Relaxed structures: TiMnO4

In TiMnO4, every Ti atom was replaced by Zr, Sn or Hf. Each began in the structure of TiMnO4, and the atoms and the lattice relaxed within its symmetry.

ZrMnO4 (P21/c), spin-polarized, relaxed in PBEsol (VASP):
{"group": "P2_1/c", "cell": {"a": 5.484, "b": 4.666, "c": 5.471, "beta": 111.9}, "sites": [["Mn", "2a", 0, 0, 0], ["O", "4e", 0.1324, 0.209, 0.3278], ["O", "4e", 0.3316, 0.6653, 0.6242], ["Zr", "2d", 0.5, 0, 0.5]]}

SnMnO4 (P21/c), spin-polarized, relaxed in PBEsol (VASP):
{"group": "P2_1/c", "cell": {"a": 5.435, "b": 4.615, "c": 5.45, "beta": 111.55}, "sites": [["Mn", "2a", 0, 0, 0], ["O", "4e", 0.133, 0.2066, 0.3273], ["O", "4e", 0.3361, 0.6648, 0.6278], ["Sn", "2d", 0.5, 0, 0.5]]}

HfMnO4 (P21/c), spin-polarized, relaxed in PBEsol (VASP):
{"group": "P2_1/c", "cell": {"a": 5.466, "b": 4.642, "c": 5.462, "beta": 112.49}, "sites": [["Hf", "2d", 0.5, 0, 0.5], ["Mn", "2a", 0, 0, 0], ["O", "4e", 0.1344, 0.2076, 0.331], ["O", "4e", 0.3338, 0.6691, 0.6272]]}

ZrMnO4 (P21/c), held on the lattice of TiMnO4, spin-polarized, relaxed in r2SCAN (VASP):
{"group": "P2_1/c", "cell": {"a": 5.363, "b": 4.508, "c": 5.345, "beta": 114.03}, "sites": [["Mn", "2a", 0, 0, 0], ["O", "4e", 0.1144, 0.1836, 0.3432], ["O", "4e", 0.3455, 0.6399, 0.6088], ["Zr", "2d", 0.5, 0, 0.5]]}

ZrMnO4 (P21/c), held on the lattice of TiMnO4, spin-polarized, relaxed in PBEsol (VASP):
{"group": "P2_1/c", "cell": {"a": 5.338, "b": 4.51, "c": 5.315, "beta": 114.27}, "sites": [["Mn", "2a", 0, 0, 0], ["O", "4e", 0.1117, 0.181, 0.3447], ["O", "4e", 0.3471, 0.6378, 0.6062], ["Zr", "2d", 0.5, 0, 0.5]]}
